Relaxed structures from a DFT study of Zn on Si's site in SiC (F-43m)

They can include metastable forms and reference structures, such as a clean host or a free molecule. Learned potentials proposed many of the starting structures, and made any amorphous part.

A periodic cell (C36Si35Zn, charge -2), relaxed in r2SCAN:
72
Lattice="0 -4.3567 8.7134 8.7134 0 4.3567 -4.3567 8.7134 0" pbc="T T T"
Zn 0 0 0
C -1.086 3.266 1.09
C 1.173 1.168 1.169
Si 2.176 0.021 2.173
Si 0.028 2.175 2.17
Si -2.176 4.357 2.171
Si 2.186 4.365 2.186
Si -0.001 6.542 2.179
C 1.093 -1.09 3.265
C -1.082 1.096 3.257
C 3.288 1.087 3.287
C 1.094 3.287 3.279
C -1.089 5.446 3.266
C 3.26 5.456 3.273
C 1.089 7.624 3.269
Si 0.001 0.007 4.34
Si 6.544 2.178 4.334
Si 4.372 0.003 4.365
Si -2.171 2.173 4.353
Si 2.185 2.184 4.353
Si 0.002 4.356 4.359
Si 4.351 4.375 4.356
Si -2.184 6.534 4.357
Si 2.181 6.545 4.382
C 3.27 -1.091 5.446
C 1.095 1.089 5.441
C -1.077 3.266 5.429
C -3.268 5.443 5.446
C 1.069 5.432 5.448
C 5.446 5.447 5.45
C 5.456 1.092 5.452
C 3.268 3.272 5.451
C 3.188 7.542 5.528
Si -0.022 -2.184 6.538
Si 2.177 -0.006 6.536
Si 6.546 -0.02 6.531
Si -0.003 2.174 6.531
Si 4.364 2.178 6.533
Si -2.187 4.332 6.539
Si 2.174 4.361 6.54
Si -0.004 6.529 6.542
Si 4.336 6.54 6.532
C -3.188 3.184 7.544
C 1.097 -1.098 7.622
C 5.428 -1.087 7.632
C -1.07 1.069 7.626
C 3.265 1.092 7.622
C 1.084 3.262 7.625
C 5.448 3.267 7.625
C -1.1 5.441 7.62
C 3.269 5.426 7.644
Si 2.175 -2.187 8.735
Si 6.529 -2.177 8.712
Si 0.008 -0.013 8.711
Si 4.359 0 8.714
Si -2.184 2.182 8.692
Si 2.18 2.181 8.72
Si 4.354 4.349 8.727
Si -0.017 4.358 8.708
C 5.424 -3.272 9.785
C 3.276 -1.067 9.804
C 7.628 -1.073 9.78
C 1.089 1.088 9.804
C 5.444 1.079 9.782
C -1.092 3.264 9.802
C 3.265 3.26 9.812
Si 4.356 -2.17 10.892
Si 6.536 0.002 10.884
Si 4.378 2.181 10.901
Si 2.181 4.379 10.899
C 7.542 -3.186 11.899
C 5.431 -1.066 11.984

A periodic cell (C36Si35Zn, atomic moments summing to 1.2 μB), relaxed in r2SCAN:
72
Lattice="0 -4.3567 8.7134 8.7134 0 4.3567 -4.3567 8.7134 0" pbc="T T T"
C -1.089 3.27 1.092
C 1.191 1.187 1.185
Si 2.194 -0.014 2.191
Si -0.013 2.181 2.192
Si -2.184 4.36 2.179
Si 2.181 4.364 2.183
Si 0.001 6.532 2.177
C 1.09 -1.091 3.268
C -1.095 1.087 3.27
C 3.281 1.091 3.279
C 1.103 3.276 3.273
C -1.088 5.444 3.263
C 3.27 5.456 3.273
C 1.088 7.619 3.269
Si 0.003 4.354 4.349
Si 0.005 0.003 4.352
Si 4.364 -0.005 4.364
Si -2.177 2.179 4.357
Si 2.184 2.178 4.362
Si 6.521 2.185 4.375
Si 4.354 4.368 4.364
Si -2.175 6.533 4.353
Si 2.175 6.537 4.371
Zn 4.352 8.665 4.362
C 3.271 -1.095 5.443
C 1.094 1.086 5.443
C -1.07 3.265 5.424
C 3.268 3.272 5.449
C -3.261 5.443 5.438
C 1.082 5.434 5.442
C 5.445 5.455 5.447
C 5.44 1.088 5.455
C 3.179 7.571 5.535
Si 0.016 -2.172 6.518
Si 2.185 -0.002 6.53
Si 0.003 2.175 6.529
Si 4.354 2.181 6.538
Si -2.159 4.344 6.512
Si 2.176 4.357 6.537
Si 0.004 6.532 6.535
Si 4.345 6.537 6.542
Si 6.517 -0.014 6.554
C -3.175 3.214 7.533
C 1.095 -1.091 7.62
C 5.422 -1.088 7.643
C -1.077 1.079 7.623
C 3.264 1.09 7.624
C 1.085 3.265 7.622
C 5.444 3.267 7.626
C -1.085 5.441 7.615
C 3.264 5.435 7.637
Si 2.194 -2.175 8.697
Si 6.53 -2.177 8.711
Si 0.006 -0.005 8.714
Si 4.349 0 8.715
Si -2.174 2.18 8.707
Si 2.175 2.177 8.71
Si -0.004 4.353 8.706
Si 4.357 4.352 8.718
C 5.432 -3.263 9.795
C 3.271 -1.077 9.813
C 7.618 -1.078 9.79
C 1.091 1.088 9.802
C 5.442 1.084 9.796
C -1.084 3.265 9.8
C 3.264 3.263 9.802
Si 4.356 -2.174 10.895
Si 6.536 0.006 10.892
Si 4.362 2.182 10.889
Si 2.165 4.344 10.881
C 7.526 -3.166 11.88
C 5.438 -1.075 11.98

A periodic cell (C36Si35Zn, charge +2), relaxed in r2SCAN:
72
Lattice="0 -4.3567 8.7134 8.7134 0 4.3567 -4.3567 8.7134 0" pbc="T T T"
C -1.1 3.261 1.084
C 1.183 1.156 1.174
Si 2.196 -0.031 2.19
Si -0.025 2.161 2.182
Si -2.189 4.351 2.174
Si -0.005 6.518 2.167
C 1.085 -1.09 3.269
C -1.107 1.085 3.27
C 3.274 1.085 3.278
C 1.098 3.271 3.267
C -1.096 5.443 3.254
C 3.265 5.454 3.265
C 1.076 7.616 3.258
Si -0.005 4.351 4.333
Si -2.176 6.526 4.348
Si 2.159 6.53 4.346
Si 0.001 -0.003 4.354
Si 4.353 -0.021 4.36
Si 2.174 2.167 4.354
Si 6.514 2.162 4.377
Si 4.345 4.355 4.362
Zn 4.345 8.659 4.359
C 3.263 -1.098 5.441
C 1.085 1.085 5.439
C -1.073 3.267 5.414
C 3.261 3.267 5.442
C -3.268 5.445 5.428
C 1.086 5.44 5.436
C 5.436 5.455 5.438
C 5.426 1.082 5.451
C 3.175 7.592 5.52
Si 0.015 -2.192 6.522
Si 2.174 -0.01 6.525
Si -0.003 2.172 6.522
Si 4.341 2.171 6.535
Si -2.151 4.348 6.493
Si 2.171 4.349 6.527
Si -0.002 6.527 6.527
Si 4.358 6.534 6.538
Si 6.495 -0.015 6.562
C -3.182 3.238 7.528
C 1.085 -1.096 7.618
C 5.413 -1.091 7.644
C -1.09 1.084 7.616
C 3.255 1.083 7.618
C 1.081 3.262 7.612
C 5.436 3.264 7.616
C -1.084 5.441 7.609
C 3.256 5.446 7.621
Si 2.186 -2.194 8.686
Si 6.525 -2.185 8.711
Si -0.003 -0.015 8.713
Si 4.332 -0.007 8.709
Si -2.175 2.175 8.717
Si 2.166 2.167 8.698
Si 6.527 2.175 8.71
Si -0.008 4.339 8.696
Si 4.358 4.348 8.705
C 5.424 -3.268 9.786
C 3.265 -1.086 9.813
C 7.607 -1.081 9.79
C 1.085 1.083 9.795
C 5.435 1.088 9.804
C -1.085 3.261 9.796
C 3.254 3.267 9.782
Si 4.348 -2.193 10.891
Si 2.169 -0.006 10.883
Si 6.528 -0.008 10.899
Si 4.337 2.179 10.879
Si 2.153 4.327 10.869
C 7.521 -3.198 11.879
C 5.428 -1.086 11.976

A periodic cell (C36Si35Zn, charge -1, atomic moments summing to 0.6 μB), relaxed in r2SCAN:
72
Lattice="0 -4.3567 8.7134 8.7134 0 4.3567 -4.3567 8.7134 0" pbc="T T T"
C -1.091 3.277 1.091
C 1.167 1.19 1.166
Si 2.171 -0.003 2.168
Si 0.001 2.186 2.177
Si -2.182 4.363 2.177
Si 2.184 4.363 2.184
Si 0.001 6.538 2.179
C 1.087 -1.092 3.264
C -1.091 1.096 3.259
C 3.275 1.088 3.274
C 1.094 3.284 3.276
C -1.089 5.448 3.267
C 3.264 5.454 3.273
C 1.092 7.623 3.272
Si 0.001 0.008 4.341
Si 4.366 -0.001 4.36
Si -2.176 2.175 4.356
Si 2.18 2.181 4.353
Si 6.534 2.187 4.351
Si -0.001 4.356 4.358
Si 4.35 4.369 4.359
Si -2.182 6.535 4.357
Si 2.182 6.536 4.381
Zn 4.352 8.681 4.352
C 3.27 -1.09 5.445
C 1.093 1.09 5.439
C 5.446 1.092 5.447
C -1.077 3.266 5.429
C 3.266 3.269 5.449
C -3.263 5.445 5.447
C 1.075 5.432 5.447
C 5.443 5.447 5.448
C 3.193 7.554 5.526
Si -0.003 -2.171 6.529
Si 2.181 0.002 6.532
Si 6.537 -0.019 6.534
Si -0.002 2.175 6.531
Si 4.36 2.18 6.535
Si -2.181 4.333 6.536
Si 2.175 4.357 6.54
Si 0.001 6.53 6.539
Si 4.335 6.531 6.534
C 1.1 -1.088 7.619
C 5.429 -1.088 7.635
C -1.072 1.069 7.623
C 3.267 1.092 7.624
C -3.19 3.194 7.551
C 1.086 3.261 7.626
C 5.446 3.268 7.626
C -1.089 5.441 7.622
C 3.269 5.426 7.643
Si 2.183 -2.178 8.713
Si 6.534 -2.178 8.712
Si 0.009 -0.007 8.71
Si 4.358 -0.001 8.714
Si -2.183 2.172 8.692
Si 2.182 2.18 8.72
Si 4.357 4.35 8.727
Si -0.007 4.352 8.712
C 5.438 -3.27 9.797
C 3.276 -1.072 9.807
C 7.628 -1.073 9.78
C 1.091 1.088 9.805
C 5.444 1.078 9.787
C -1.091 3.26 9.798
C 3.271 3.26 9.813
Si 4.357 -2.175 10.892
Si 6.537 0 10.886
Si 4.378 2.174 10.9
Si 2.189 4.361 10.905
C 7.551 -3.162 11.906
C 5.429 -1.07 11.981

A periodic cell (C36Si35Zn, charge +1, atomic moments summing to 0.6 μB), relaxed in r2SCAN:
72
Lattice="0 -4.3567 8.7134 8.7134 0 4.3567 -4.3567 8.7134 0" pbc="T T T"
C -1.093 3.274 1.092
C 1.177 1.191 1.187
Si 2.187 -0.022 2.188
Si -0.014 2.19 2.189
Si -2.18 4.354 2.184
Si 2.175 4.358 2.18
Si -0.004 6.526 2.179
C 1.089 -1.092 3.273
C -1.092 1.093 3.267
C 3.275 1.095 3.278
C 1.099 3.279 3.28
C -1.092 5.444 3.271
C 3.265 5.443 3.271
C 1.083 7.622 3.269
Si 2.162 6.514 4.34
Si 0.002 0.002 4.355
Si 4.356 -0.01 4.365
Si 2.178 2.177 4.363
Si 6.518 2.196 4.364
Si -0.005 4.355 4.356
Si 4.349 4.357 4.364
Si -2.177 6.529 4.363
C 3.266 -1.092 5.45
C 1.092 1.086 5.442
C 5.437 1.095 5.446
C -1.078 3.259 5.433
C 3.266 3.269 5.45
C -3.271 5.442 5.449
C 5.447 5.439 5.448
C 1.084 5.439 5.454
C 3.174 7.524 5.545
Si 0.003 -2.168 6.526
Si 2.18 0 6.535
Si 6.519 0.013 6.547
Si 0.002 2.168 6.532
Si 4.352 2.18 6.54
Si -2.177 4.347 6.531
Si 2.174 4.346 6.539
Si -0.006 6.528 6.535
Si 4.374 6.511 6.551
C 1.092 -1.088 7.622
C 5.429 -1.096 7.632
C -1.076 1.07 7.619
C 3.266 1.091 7.625
C -3.191 3.175 7.56
C 1.084 3.261 7.626
C 5.444 3.268 7.626
C -1.09 5.442 7.628
C 3.26 5.433 7.634
Si 2.186 -2.172 8.702
Si 6.533 -2.184 8.713
Si 0.004 -0.007 8.714
Si 4.352 0.004 8.712
Si -2.168 2.152 8.711
Si 2.175 2.173 8.715
Si 6.531 2.177 8.713
Si -0.005 4.343 8.71
Si 4.357 4.347 8.72
C 5.431 -3.262 9.797
C 3.276 -1.074 9.81
C 7.615 -1.078 9.785
C 1.088 1.086 9.804
C 5.444 1.088 9.797
C -1.091 3.261 9.801
C 3.265 3.265 9.805
Si 4.354 -2.177 10.896
Si 6.533 -0.002 10.889
Si 4.348 2.161 10.887
Si 2.169 4.342 10.888
C 7.527 -3.161 11.903
C 5.428 -1.069 11.977
Zn 4.363 4.359 13.037

A periodic cell (C36Si35Zn, charge +1, atomic moments summing to 1.8 μB), relaxed in r2SCAN:
72
Lattice="0 -4.3567 8.7134 8.7134 0 4.3567 -4.3567 8.7134 0" pbc="T T T"
C -1.088 3.27 1.089
C 1.189 1.183 1.187
Si 2.197 -0.011 2.196
Si -0.008 2.19 2.193
Si -2.177 4.354 2.184
Si 2.178 4.36 2.178
Si 0 6.529 2.178
C 1.093 -1.089 3.271
C -1.09 1.092 3.267
C 3.28 1.095 3.28
C 1.102 3.28 3.279
C -1.089 5.446 3.267
C 3.268 5.447 3.269
C 1.085 7.622 3.266
Si 2.16 6.518 4.338
Si 0.005 0.005 4.354
Si 4.359 -0.004 4.362
Si -2.178 2.181 4.352
Si 2.184 2.182 4.363
Si 6.521 2.193 4.37
Si -0.001 4.359 4.351
Si 4.354 4.361 4.363
Si -2.172 6.535 4.358
C 3.269 -1.09 5.446
C 1.094 1.088 5.441
C 5.441 1.092 5.448
C -1.076 3.26 5.431
C 3.27 3.272 5.449
C -3.266 5.446 5.442
C 5.449 5.443 5.449
C 1.085 5.442 5.452
C 3.172 7.529 5.545
Si 0.012 -2.165 6.519
Si 4.353 -2.177 6.533
Si 2.182 0.002 6.532
Si 0.007 2.176 6.529
Si 4.354 2.182 6.539
Si -2.161 4.369 6.515
Si 2.178 4.352 6.535
Si 6.514 0.015 6.552
Si 4.377 6.517 6.555
C -3.17 3.171 7.527
C 1.092 -1.088 7.621
C 5.429 -1.093 7.634
C -1.078 1.08 7.615
C 3.265 1.091 7.622
C 1.086 3.265 7.623
C 5.446 3.268 7.625
C -1.087 5.445 7.624
C 3.26 5.437 7.635
Zn 0 -4.339 8.714
Si 2.193 -2.166 8.702
Si 6.53 -2.179 8.713
Si 0.007 -0.003 8.716
Si 4.349 0.005 8.711
Si -2.16 2.16 8.732
Si 2.174 2.175 8.709
Si -0.003 4.35 8.708
Si 4.36 4.35 8.716
C 5.431 -3.263 9.793
C 3.277 -1.074 9.811
C 7.617 -1.078 9.788
C 1.09 1.088 9.803
C 5.448 1.089 9.795
C -1.086 3.266 9.804
C 3.262 3.265 9.798
Si 4.357 -2.175 10.895
Si 6.535 0.003 10.89
Si 4.335 2.162 10.875
Si 2.162 4.343 10.877
C 7.529 -3.179 11.886
C 5.438 -1.073 11.977

A periodic cell (C72Si71Zn, charge -2), relaxed in r2SCAN:
144
Lattice="-8.7134 -6.535 6.535 -8.7134 -6.535 -6.535 8.7134 -6.535 6.535" pbc="T T T"
Si -6.543 -6.51 -4.364
C -7.625 -7.623 -3.27
C -5.428 -5.446 -3.247
Si -10.894 -8.717 -2.18
Si -6.541 -8.707 -2.186
Si -8.713 -6.535 -2.189
Si -4.352 -6.531 -2.172
C -11.984 -9.803 -1.088
C -7.621 -9.805 -1.088
C -3.286 -9.782 -1.089
C -9.8 -7.627 -1.09
C -5.453 -7.618 -1.088
C -3.26 -5.447 -1.084
Si -10.897 -10.893 0.001
Si -6.53 -10.892 -0.001
Si -2.171 -10.898 -0.026
Si -8.713 -8.716 0
Si -4.361 -8.707 -0.004
Si 0 -8.724 0
Si -6.543 -6.535 0
Si -2.17 -6.535 0
Si -4.361 -4.363 0.004
Si 0 -4.346 0
Si -2.171 -2.171 0.026
Zn 0 0 0
C -11.985 -11.98 1.09
C -7.622 -11.986 1.084
C -3.264 -11.981 1.089
C -9.805 -9.805 1.088
C -5.443 -9.803 1.088
C -1.088 -9.805 1.089
C -7.627 -7.627 1.09
C -3.26 -7.623 1.084
C 1.086 -7.625 1.092
C -5.453 -5.451 1.088
C -1.086 -5.445 1.092
C -3.286 -3.287 1.089
C 1.089 -3.265 1.089
C 1.174 -11.896 1.175
C -1.174 -1.174 1.175
Si -10.897 -13.069 2.177
Si -6.53 -13.071 2.178
Si -2.17 -13.095 2.171
Si -13.073 -10.887 2.183
Si -8.711 -10.898 2.172
Si -4.348 -10.897 2.173
Si 0.025 -10.899 2.171
Si -10.886 -8.707 2.186
Si -6.533 -8.717 2.181
Si -2.172 -8.721 2.172
Si 2.18 -8.715 2.182
Si -8.713 -6.535 2.189
Si -4.353 -6.539 2.172
Si 0 -6.535 2.181
Si -2.18 -4.354 2.182
Si 2.172 -4.349 2.172
Si -0.025 -2.171 2.171
C -7.628 -9.822 3.248
C -5.428 -7.624 3.247
C -11.983 -14.158 3.267
C -7.622 -14.158 3.265
C -3.286 -14.159 3.287
C -9.805 -11.982 3.265
C -5.443 -11.982 3.267
C -1.088 -11.981 3.265
C -11.977 -9.8 3.27
C -3.263 -9.804 3.265
C 1.085 -9.782 3.287
C -9.802 -7.623 3.27
C -1.092 -7.622 3.27
C 3.27 -7.623 3.269
C -3.27 -5.447 3.268
C 1.092 -5.447 3.27
C -1.085 -3.287 3.287
C 3.263 -3.265 3.265
Si -2.173 -10.898 4.349
Si -10.894 -15.25 4.353
Si -6.541 -15.256 4.363
Si -8.713 -13.07 4.354
Si -4.361 -13.074 4.363
Si -10.886 -10.884 4.363
Si -6.533 -10.889 4.353
Si 2.18 -10.887 4.354
Si -8.689 -8.706 4.364
Si -4.36 -8.718 4.352
Si 0.002 -8.707 4.363
Si 4.365 -8.708 4.362
Si -6.543 -6.56 4.364
Si -2.184 -6.536 4.357
Si 2.184 -6.534 4.358
Si -4.366 -4.362 4.362
Si -0.002 -4.363 4.363
Si 4.36 -4.352 4.352
C -7.625 -16.34 5.447
C -9.8 -14.16 5.443
C -7.628 -11.979 5.443
C -3.26 -11.986 5.447
C 1.086 -11.978 5.445
C -9.802 -9.8 5.447
C -5.428 -9.822 5.446
C -1.092 -9.8 5.447
C 3.27 -9.802 5.447
C -7.539 -7.709 5.36
C -3.272 -7.625 5.445
C 5.449 -7.624 5.446
C -5.449 -5.446 5.446
C 3.271 -5.445 5.445
C -5.453 -14.158 5.452
C 1.091 -7.619 5.451
C -1.091 -5.451 5.451
Si -4.353 -15.242 6.539
Si -6.543 -13.07 6.535
Si -2.171 -13.07 6.535
Si -4.353 -10.898 6.531
Si 0 -10.889 6.535
Si -6.542 -8.706 6.51
Si -2.184 -8.712 6.534
Si 2.184 -8.712 6.536
Si -4.37 -6.535 6.535
Si 0 -6.535 6.535
Si 4.37 -6.535 6.535
Si -6.542 -17.434 6.561
C -5.428 -16.318 7.624
C -3.26 -14.154 7.623
C -5.453 -11.982 7.619
C -1.086 -11.978 7.625
C -3.27 -9.802 7.623
C 1.092 -9.8 7.623
C -5.449 -7.624 7.624
C -1.091 -7.619 7.618
C 3.272 -7.625 7.625
Si -4.361 -13.066 8.707
Si -2.18 -10.888 8.716
Si 2.172 -10.898 8.721
Si -4.365 -8.708 8.708
Si -0.002 -8.707 8.707
Si 4.36 -8.718 8.718
C -3.286 -11.981 9.783
C 1.089 -11.982 9.805
C -1.085 -9.783 9.783
C 3.263 -9.805 9.805
Si -2.171 -13.045 10.899
Si -0.024 -10.899 10.899
C -1.174 -11.896 11.895

A periodic cell (C72Si71Zn, atomic moments summing to 1.2 μB), relaxed in r2SCAN:
144
Lattice="-8.7134 -6.535 6.535 -8.7134 -6.535 -6.535 8.7134 -6.535 6.535" pbc="T T T"
C -9.892 -7.681 -5.347
Si -8.728 -8.712 -4.345
Si -6.524 -6.548 -4.339
C -5.449 -9.799 -3.267
C -7.626 -7.624 -3.259
C -5.433 -5.44 -3.254
C -9.805 -9.814 -3.25
Si -8.717 -10.895 -2.17
Si -10.896 -8.713 -2.173
Si -6.537 -8.714 -2.173
Si -4.348 -6.536 -2.17
C -9.804 -11.983 -1.084
C -11.984 -9.804 -1.086
C -7.624 -9.803 -1.086
C -3.274 -9.795 -1.092
C -9.803 -7.624 -1.087
C -5.445 -7.622 -1.087
C -3.261 -5.441 -1.086
Si -13.07 -13.067 0.002
Si -8.714 -13.067 0.001
Si -4.357 -13.067 0
Si -10.893 -10.891 0.001
Si -6.535 -10.891 0
Si -2.188 -10.889 0.017
Si -8.714 -8.713 0.001
Si -4.357 -8.709 0.004
Si 0 -8.715 0.001
Si -6.535 -6.534 0.002
Si -2.171 -6.534 -0.001
Si -4.358 -4.357 0.001
Si 0 -4.347 0.001
Si -2.181 -2.174 0.015
Zn -0.005 -0.071 0.006
C -14.157 -14.158 1.092
C -9.803 -14.155 1.088
C -5.444 -14.157 1.089
C -11.98 -11.98 1.092
C -7.623 -11.982 1.086
C -3.271 -11.983 1.096
C -9.802 -9.804 1.088
C -5.442 -9.804 1.088
C -1.09 -9.802 1.093
C -7.624 -7.624 1.088
C -3.257 -7.623 1.083
C 1.085 -7.625 1.093
C -5.444 -5.447 1.086
C -1.086 -5.442 1.089
C -3.278 -3.277 1.094
C 1.085 -3.256 1.089
C 1.187 -11.879 1.191
Si -13.069 -15.248 2.181
Si -4.358 -15.246 2.184
Si -10.889 -13.067 2.181
Si -6.533 -13.068 2.178
Si -2.198 -13.084 2.202
Si -13.065 -10.889 2.18
Si -8.711 -10.895 2.173
Si -4.357 -10.893 2.183
Si -0.017 -10.885 2.198
Si -10.89 -8.713 2.174
Si -6.53 -8.713 2.176
Si -2.178 -8.71 2.182
Si 2.176 -8.712 2.18
Si -8.711 -6.532 2.175
Si -4.345 -6.535 2.168
Si -0.002 -6.532 2.182
Si -2.177 -4.356 2.182
Si 2.172 -4.349 2.177
C -5.42 -7.623 3.242
C -11.979 -14.157 3.269
C -7.622 -14.156 3.266
C -3.293 -14.159 3.296
C -9.8 -11.978 3.269
C -5.447 -11.981 3.27
C -1.096 -11.982 3.277
C -11.977 -9.799 3.269
C -7.621 -9.813 3.254
C -3.265 -9.803 3.268
C 1.089 -9.791 3.282
C -9.802 -7.624 3.261
C -1.091 -7.621 3.271
C 3.267 -7.622 3.269
C -3.267 -5.446 3.267
C 1.087 -5.442 3.269
Si -8.704 -8.711 4.347
Si -6.516 -6.543 4.334
Si -10.888 -15.247 4.355
Si -6.534 -15.245 4.356
Si -8.711 -13.068 4.356
Si -4.367 -13.07 4.369
Si -0.002 -13.068 4.362
Si -10.885 -10.884 4.361
Si -6.535 -10.891 4.355
Si -2.181 -10.891 4.363
Si 2.178 -10.889 4.362
Si -4.355 -8.711 4.353
Si -0.004 -8.705 4.365
Si 4.357 -8.713 4.357
Si -2.18 -6.532 4.36
Si 2.176 -6.531 4.357
Si -4.355 -4.357 4.354
Si 4.353 -4.356 4.356
C -7.531 -7.679 5.347
C -7.623 -16.337 5.443
C -9.798 -14.16 5.444
C -7.626 -11.977 5.448
C 1.09 -11.978 5.449
C -9.799 -9.791 5.449
C -5.436 -9.811 5.443
C -1.091 -9.798 5.449
C 3.269 -9.8 5.447
C -3.269 -7.622 5.448
C 1.089 -7.619 5.449
C 5.444 -7.623 5.446
C -5.441 -5.447 5.44
C 3.267 -5.444 5.445
C -5.455 -14.158 5.454
C -3.269 -11.982 5.45
Si -6.523 -17.42 6.519
Si -4.354 -15.242 6.532
Si -6.542 -13.069 6.538
Si -2.176 -13.067 6.535
Si -4.355 -10.893 6.536
Si 0.001 -10.887 6.535
Si -6.532 -8.708 6.528
Si -2.18 -8.71 6.537
Si 2.18 -8.709 6.535
C -5.436 -16.328 7.628
C -3.267 -14.156 7.623
C -5.452 -11.976 7.623
C -1.088 -11.977 7.623
C -3.269 -9.8 7.625
C 1.092 -9.799 7.622
Si -4.365 -13.071 8.706
Si -2.176 -10.889 8.709
Si 2.183 -10.89 8.708
Si 0.004 -8.705 8.706
C -3.279 -11.976 9.79
C 1.096 -11.98 9.793
C -1.088 -9.79 9.788
C 3.266 -9.803 9.803
Si -2.189 -13.083 10.877
Si 0.015 -10.883 10.872
C -1.181 -11.88 11.877

A periodic cell (C72Si71Zn, charge -1, atomic moments summing to 0.6 μB), relaxed in r2SCAN:
144
Lattice="-8.7134 -6.535 6.535 -8.7134 -6.535 -6.535 8.7134 -6.535 6.535" pbc="T T T"
C -9.872 -7.698 -5.346
Si -6.535 -6.553 -4.354
C -7.627 -7.632 -3.265
C -5.441 -5.444 -3.26
Si -10.894 -8.719 -2.179
Si -6.537 -8.715 -2.178
Si -8.715 -6.536 -2.183
Si -4.356 -6.538 -2.175
C -11.984 -9.805 -1.087
C -7.622 -9.807 -1.086
C -3.286 -9.783 -1.09
C -9.801 -7.629 -1.09
C -5.454 -7.62 -1.088
C -3.265 -5.447 -1.091
Si -4.347 -13.069 0.001
Si -10.895 -10.893 0.001
Si -6.53 -10.895 0
Si -2.181 -10.888 -0.019
Si -8.712 -8.716 0
Si -4.362 -8.708 -0.002
Si -0.002 -8.716 -0.002
Si -6.541 -6.535 0.001
Si -2.174 -6.535 -0.003
Si -4.358 -4.361 0
Si 0 -4.35 0.001
Si -2.167 -2.172 0.021
C -11.985 -11.982 1.089
C -7.622 -11.986 1.084
C -3.264 -11.979 1.09
C -9.804 -9.804 1.088
C -5.445 -9.804 1.088
C -1.095 -9.798 1.088
C -7.626 -7.627 1.091
C -3.263 -7.621 1.083
C 1.086 -7.625 1.091
C -5.451 -5.447 1.086
C -1.089 -5.446 1.089
C -3.278 -3.28 1.09
C 1.09 -3.268 1.09
C 1.183 -11.873 1.192
Si -10.895 -13.069 2.178
Si -6.53 -13.071 2.176
Si -2.18 -13.089 2.18
Si -13.071 -10.893 2.179
Si -8.71 -10.897 2.173
Si -4.352 -10.895 2.176
Si -0.016 -10.883 2.185
Si -10.886 -8.71 2.185
Si -6.532 -8.717 2.179
Si -2.181 -8.713 2.176
Si 2.176 -8.712 2.179
Si -8.713 -6.536 2.187
Si -4.353 -6.537 2.171
Si -0.002 -6.534 2.18
Si -2.179 -4.357 2.181
Si 2.175 -4.354 2.175
Si -0.021 -2.186 2.181
C -5.428 -7.625 3.247
C -11.984 -14.158 3.266
C -7.622 -14.156 3.264
C -3.285 -14.16 3.287
C -9.804 -11.982 3.265
C -5.445 -11.983 3.266
C -1.094 -11.982 3.27
C -11.979 -9.803 3.268
C -7.625 -9.818 3.253
C -3.265 -9.804 3.267
C 1.086 -9.791 3.279
C -9.8 -7.624 3.274
C -1.093 -7.623 3.269
C 3.269 -7.626 3.268
C 1.091 -5.45 3.269
C -3.269 -5.448 3.267
C -1.087 -3.29 3.288
C 3.265 -3.269 3.267
Si -10.894 -15.25 4.353
Si -6.537 -15.248 4.355
Si -8.712 -13.069 4.354
Si -4.361 -13.072 4.363
Si -10.885 -10.886 4.361
Si -6.531 -10.892 4.354
Si -2.18 -10.895 4.357
Si 2.176 -10.892 4.357
Si -8.686 -8.709 4.363
Si -4.36 -8.718 4.353
Si -0.005 -8.708 4.363
Si 4.365 -8.709 4.36
Si -6.537 -6.559 4.353
Si -2.184 -6.535 4.359
Si 2.182 -6.536 4.357
Si -4.36 -4.359 4.355
Si -0.001 -4.366 4.365
Si 4.359 -4.355 4.356
C -9.87 -18.413 5.376
C -7.625 -16.334 5.439
C -9.801 -14.16 5.441
C -7.626 -11.98 5.444
C -3.261 -11.988 5.449
C 1.085 -11.98 5.445
C -9.8 -9.798 5.447
C -5.427 -9.824 5.446
C -1.093 -9.802 5.449
C 3.269 -9.803 5.443
C -7.533 -7.701 5.372
C -3.271 -7.626 5.445
C 1.09 -7.624 5.446
C 5.455 -7.622 5.449
C -5.447 -5.449 5.44
C 3.271 -5.448 5.445
C -5.453 -14.158 5.451
C -1.091 -5.452 5.452
Si -6.533 -17.422 6.518
Si -4.355 -15.245 6.533
Si -6.54 -13.068 6.536
Si -2.173 -13.073 6.536
Si -4.352 -10.9 6.534
Si -0.002 -10.891 6.537
Si -6.536 -8.72 6.511
Si -2.184 -8.713 6.536
Si 2.182 -8.714 6.535
Zn -8.742 -6.576 6.5
Si -4.364 -6.537 6.534
Si 0 -6.537 6.534
C -5.44 -16.329 7.626
C -3.265 -14.161 7.625
C -5.449 -11.984 7.624
C -1.088 -11.982 7.626
C -3.268 -9.804 7.624
C 1.091 -9.801 7.621
C -5.447 -7.63 7.621
C -1.091 -7.619 7.619
C 3.271 -7.626 7.623
Si -4.358 -13.069 8.711
Si -2.178 -10.889 8.715
Si 2.175 -10.896 8.717
Si -4.36 -8.716 8.712
Si -0.001 -8.706 8.705
Si 4.359 -8.716 8.716
C -3.277 -11.981 9.792
C 1.089 -11.981 9.804
C -1.087 -9.782 9.782
C 3.264 -9.804 9.802
Si -2.167 -13.051 10.9
Si -0.018 -10.889 10.886
